Relaxed structures: GaP

The amount of Sn in strained GaP was varied, by putting it in place of one Ga atom in cells of 32, 16 and 8 atoms. In each cell the atoms and the lattice normal to the strained plane relaxed.

GaP (I-4m2), under +2.4% of biaxial strain in the (001) plane, relaxed in PBEsol+D3(BJ) (GPAW):
{"group": "I-4m2", "cell": {"a": 3.936, "c": 5.313}, "sites": [["Ga", "2a", 0, 0, 0], ["P", "2c", 0, 0.5, 0.25]]}

GaP (I-4m2), under +2.4% of biaxial strain in the (001) plane, relaxed in SCAN (GPAW):
{"group": "I-4m2", "cell": {"a": 3.936, "c": 5.393}, "sites": [["Ga", "2a", 0, 0, 0], ["P", "2c", 0, 0.5, 0.25]]}

Sn substituting for Ga in GaP (I-4m2), under +2.4% of biaxial strain in the (001) plane, 6.25% Sn, relaxed in PBEsol (VASP):
{"group": "I-42m", "cell": {"a": 11.131, "c": 10.689}, "sites": [["Ga", "2b", 0, 0, 0.5], ["Ga", "4c", 0, 0.5, 0], ["Ga", "8i", 0.2468, 0.2468, 0.5016], ["Ga", "16j", 0.0016, 0.2526, 0.2524], ["P", "8i", 0.1239, 0.1239, 0.3747], ["P", "8i", 0.1331, 0.1331, 0.8676], ["P", "16j", 0.1245, 0.3752, 0.1241], ["Sn", "2a", 0, 0, 0]]}

Sn substituting for Ga in GaP (I-4m2), under +2.4% of biaxial strain in the (001) plane, 12.5% Sn, relaxed in PBEsol (VASP):
{"group": "I-4m2", "cell": {"a": 7.871, "c": 10.794}, "sites": [["Ga", "2b", 0, 0, 0.5], ["Ga", "4f", 0, 0.5, 0.5037], ["Ga", "8h", 0.2473, 0.2527, 0.75], ["P", "8i", 0, 0.2489, 0.625], ["P", "8i", 0, 0.2646, 0.1317], ["Sn", "2a", 0, 0, 0]]}

Sn substituting for Ga in GaP (I-4m2), under +2.4% of biaxial strain in the (001) plane, 25% Sn, relaxed in PBEsol (VASP):
{"group": "I-42m", "cell": {"a": 5.566, "c": 11.179}, "sites": [["Ga", "2b", 0, 0, 0.5], ["Ga", "4d", 0, 0.5, 0.25], ["P", "8i", 0.2309, 0.2309, 0.6329], ["Sn", "2a", 0, 0, 0]]}

Sn substituting for Ga in GaP (I-4m2), under +2.4% of biaxial strain in the (001) plane, 25% Sn, relaxed in PBEsol+D3(BJ) (GPAW):
{"group": "I-42m", "cell": {"a": 5.566, "c": 11.09}, "sites": [["Ga", "2b", 0, 0, 0.5], ["Ga", "4d", 0, 0.5, 0.25], ["P", "8i", 0.2338, 0.2338, 0.632], ["Sn", "2a", 0, 0, 0]]}

Sn substituting for Ga in GaP (I-4m2), under +2.4% of biaxial strain in the (001) plane, 25% Sn, relaxed in SCAN (GPAW):
{"group": "I-42m", "cell": {"a": 5.566, "c": 11.371}, "sites": [["Ga", "2b", 0, 0, 0.5], ["Ga", "4d", 0, 0.5, 0.25], ["P", "8i", 0.2316, 0.2316, 0.6326], ["Sn", "2a", 0, 0, 0]]}
